Relaxed structures: Ge3C

Biaxial strain was applied to Ge3C in the (10-10) plane. Positive strain is tensile. The atoms and the rest of the lattice relaxed, so that the only stress is the imposed one.

Ge3C (P3m1), -0.8% biaxial strain in the (10-10) plane, relaxed in r2SCAN (our DFT code):
{"group": "Cm", "cell": {"a": 6.272, "b": 3.575, "c": 6.037, "beta": 90.09}, "sites": [["C", "2a", 0.4997, 0.5, 0.9341], ["Ge", "2a", 0.1663, 0.5, 0.0305], ["Ge", "2a", 0.168, 0.5, 0.4322], ["Ge", "2a", 0.4993, 0.5, 0.6033]]}

Ge3C (P3m1), -0.8% biaxial strain in the (10-10) plane, relaxed in PBEsol (our DFT code):
{"group": "Cm", "cell": {"a": 6.241, "b": 3.552, "c": 6.063, "beta": 90.07}, "sites": [["C", "2a", 0.4996, 0.5, 0.9354], ["Ge", "2a", 0.1668, 0.5, 0.0284], ["Ge", "2a", 0.1681, 0.5, 0.4295], ["Ge", "2a", 0.4989, 0.5, 0.6068]]}

Ge3C (P3m1), -0.8% biaxial strain in the (10-10) plane, relaxed in LDA (VASP):
{"group": "Cm", "cell": {"a": 6.228, "b": 3.544, "c": 6.053, "beta": 90.08}, "sites": [["C", "2a", 0.4996, 0.5, 0.9358], ["Ge", "2a", 0.1669, 0.5, 0.0288], ["Ge", "2a", 0.168, 0.5, 0.4291], ["Ge", "2a", 0.4988, 0.5, 0.6064]]}

Ge3C (P3m1), -0.8% biaxial strain in the (10-10) plane, relaxed in r2SCAN+rVV10 (VASP):
{"group": "Cm", "cell": {"a": 6.27, "b": 3.573, "c": 6.049, "beta": 90.06}, "sites": [["C", "2a", 0.4995, 0.5, 0.935], ["Ge", "2a", 0.1662, 0.5, 0.0304], ["Ge", "2a", 0.1682, 0.5, 0.4311], ["Ge", "2a", 0.4994, 0.5, 0.6035]]}

Ge3C (P3m1), -1.6% biaxial strain in the (10-10) plane, relaxed in r2SCAN (our DFT code):
{"group": "Cm", "cell": {"a": 6.304, "b": 3.546, "c": 5.988, "beta": 90.13}, "sites": [["C", "2a", 0.4993, 0.5, 0.9348], ["Ge", "2a", 0.1657, 0.5, 0.0302], ["Ge", "2a", 0.1696, 0.5, 0.4321], ["Ge", "2a", 0.4987, 0.5, 0.6029]]}

Ge3C (P3m1), -1.6% biaxial strain in the (10-10) plane, relaxed in PBEsol (our DFT code):
{"group": "Cm", "cell": {"a": 6.282, "b": 3.523, "c": 6.014, "beta": 90.13}, "sites": [["C", "2a", 0.4989, 0.5, 0.9362], ["Ge", "2a", 0.1665, 0.5, 0.028], ["Ge", "2a", 0.1699, 0.5, 0.4294], ["Ge", "2a", 0.4981, 0.5, 0.6063]]}

Ge3C (P3m1), -1.6% biaxial strain in the (10-10) plane, relaxed in LDA (VASP):
{"group": "Cm", "cell": {"a": 6.269, "b": 3.515, "c": 6.004, "beta": 90.13}, "sites": [["C", "2a", 0.4989, 0.5, 0.9366], ["Ge", "2a", 0.1666, 0.5, 0.0284], ["Ge", "2a", 0.1698, 0.5, 0.4291], ["Ge", "2a", 0.498, 0.5, 0.606]]}

Ge3C (P3m1), -1.6% biaxial strain in the (10-10) plane, relaxed in r2SCAN+rVV10 (VASP):
{"group": "Cm", "cell": {"a": 6.306, "b": 3.544, "c": 6.0, "beta": 90.12}, "sites": [["C", "2a", 0.4989, 0.5, 0.9357], ["Ge", "2a", 0.1657, 0.5, 0.0301], ["Ge", "2a", 0.1699, 0.5, 0.4311], ["Ge", "2a", 0.4988, 0.5, 0.6031]]}

Ge3C (P3m1), -2.4% biaxial strain in the (10-10) plane, relaxed in r2SCAN (our DFT code):
{"group": "Cm", "cell": {"a": 6.338, "b": 3.518, "c": 5.939, "beta": 90.16}, "sites": [["C", "2a", 0.4988, 0.5, 0.9356], ["Ge", "2a", 0.165, 0.5, 0.0299], ["Ge", "2a", 0.1713, 0.5, 0.432], ["Ge", "2a", 0.4982, 0.5, 0.6025]]}

Ge3C (P3m1), -2.4% biaxial strain in the (10-10) plane, relaxed in PBEsol (our DFT code):
{"group": "Cm", "cell": {"a": 6.325, "b": 3.495, "c": 5.965, "beta": 90.16}, "sites": [["C", "2a", 0.4984, 0.5, 0.9371], ["Ge", "2a", 0.1661, 0.5, 0.0275], ["Ge", "2a", 0.1717, 0.5, 0.4294], ["Ge", "2a", 0.4972, 0.5, 0.606]]}

Ge3C (P3m1), -2.4% biaxial strain in the (10-10) plane, relaxed in LDA (VASP):
{"group": "Cm", "cell": {"a": 6.313, "b": 3.486, "c": 5.955, "beta": 90.15}, "sites": [["C", "2a", 0.4984, 0.5, 0.9376], ["Ge", "2a", 0.1664, 0.5, 0.0278], ["Ge", "2a", 0.1716, 0.5, 0.4291], ["Ge", "2a", 0.497, 0.5, 0.6056]]}

Ge3C (P3m1), -2.4% biaxial strain in the (10-10) plane, relaxed in r2SCAN+rVV10 (VASP):
{"group": "Cm", "cell": {"a": 6.344, "b": 3.515, "c": 5.951, "beta": 90.14}, "sites": [["C", "2a", 0.4983, 0.5, 0.9366], ["Ge", "2a", 0.1651, 0.5, 0.0297], ["Ge", "2a", 0.1717, 0.5, 0.431], ["Ge", "2a", 0.4981, 0.5, 0.6027]]}

Ge3C (P3m1), -2.4% biaxial strain in the (10-10) plane, other dimensions held, relaxed in r2SCAN (our DFT code):
{"group": "Cm", "cell": {"a": 6.242, "b": 3.518, "c": 5.939, "beta": 90.0}, "sites": [["C", "2a", 0.499, 0.5, 0.9357], ["Ge", "2a", 0.1658, 0.5, 0.03], ["Ge", "2a", 0.1698, 0.5, 0.431], ["Ge", "2a", 0.4988, 0.5, 0.6033]]}

Ge3C (P3m1), -2.4% biaxial strain in the (10-10) plane, other dimensions held, relaxed in PBEsol (our DFT code):
{"group": "Cm", "cell": {"a": 6.202, "b": 3.495, "c": 5.965, "beta": 90.0}, "sites": [["C", "2a", 0.4988, 0.5, 0.9372], ["Ge", "2a", 0.1667, 0.5, 0.0278], ["Ge", "2a", 0.1695, 0.5, 0.428], ["Ge", "2a", 0.4982, 0.5, 0.6069]]}

Ge3C (P3m1), -2.4% biaxial strain in the (10-10) plane, other dimensions held, relaxed in LDA (VASP):
{"group": "Cm", "cell": {"a": 6.187, "b": 3.486, "c": 5.955, "beta": 90.0}, "sites": [["C", "2a", 0.4989, 0.5, 0.9377], ["Ge", "2a", 0.167, 0.5, 0.0281], ["Ge", "2a", 0.1694, 0.5, 0.4276], ["Ge", "2a", 0.4981, 0.5, 0.6065]]}

Ge3C (P3m1), -2.4% biaxial strain in the (10-10) plane, other dimensions held, relaxed in r2SCAN+rVV10 (VASP):
{"group": "Cm", "cell": {"a": 6.238, "b": 3.515, "c": 5.951, "beta": 90.0}, "sites": [["C", "2a", 0.4986, 0.5, 0.9368], ["Ge", "2a", 0.1658, 0.5, 0.0298], ["Ge", "2a", 0.17, 0.5, 0.4298], ["Ge", "2a", 0.4989, 0.5, 0.6036]]}
